BaZn2Al3 (P6/mmm)

This crystal was built from BaCu2Al3 (P6/mmm) by replacing Cu by Zn.

How was it computed?
r2SCAN: meta-GGA DFT (our DFT code), gave the structure
PBEsol: plane-wave DFT (our DFT code), relaxed for itself

Computing times, on virtual CPUs of a shared AMD EPYC server
Method | k-points | One run
r2SCAN (our DFT code) | 7×7×9 | 36 s on 1 CPU
PBEsol (our DFT code) | 7×7×9 | 18 s on 1 CPU
SCAN (GPAW) | 7×7×9 | not given
HSE06 (our DFT code) | 6×6×7 | 37 s on 2 CPUs
One run is the wall time to compute the 6-atom cell from scratch, at fixed geometry with those k-points, plus any analysis of its bands, orbitals and charges, which differs between methods.

The plasma energy is the unscreened one, from the bands' slopes on the Fermi surface, which was sampled on a fine grid of its own, and not on the k-mesh. It is not the plasmon's energy, which is shifted by transitions between bands. Among metals that have been measured, Drude fits to optical data mostly come within 10% of such values for simple and noble metals. They are up to about 40% lower for transition metals and their compounds, and lower still for strongly correlated ones. The mean over directions is a root mean square. The resistivity is only the part that phonons cause in a perfect, ordered crystal, by the Boltzmann equation with harmonic phonons and no thermal expansion. In tests, half of 74 compounds measured 1.1 to 2 times r2SCAN's value, or 1.2 to 2.1 times PBEsol's, in part from their defects. A quarter measured more, carbides often several times as much, and a few about a third less than was computed. The mean over directions is the inverse of the mean conductivity, and is near a polycrystal's value.

Where are the atoms?
data_BaZn2Al3
_symmetry_space_group_name_H-M 'P6/mmm'
_symmetry_Int_Tables_number 191
_cell_length_a 5.829
_cell_length_b 5.829
_cell_length_c 4.235
_cell_angle_alpha 90
_cell_angle_beta 90
_cell_angle_gamma 120
loop_
_atom_site_label
_atom_site_fract_x
_atom_site_fract_y
_atom_site_fract_z
Al1 0 0.5 0.5
Zn1 0.3333 0.6667 0
Ba1 0 0 0

What does the calculation predict?
Property | r2SCAN | PBEsol
Formation energy (eV/atom) | −0.226 | −0.216
Volume per atom (Å³) | 20.77 | 20.26
Resistivity from phonons at 300 K (mean over directions), in μΩ cm | 14.2 | 13.8
Drude plasma energy (mean over directions), in eV | 5.95 | 5.95

It has no band gap in r2SCAN. It has none in HSE06 either. BLYP in the program Quantum ESPRESSO disagrees on the volume per atom, giving 22.66 Å³.

What is known of its stability?
At 0 K, r2SCAN finds no imaginary vibration in a supercell of 72 atoms.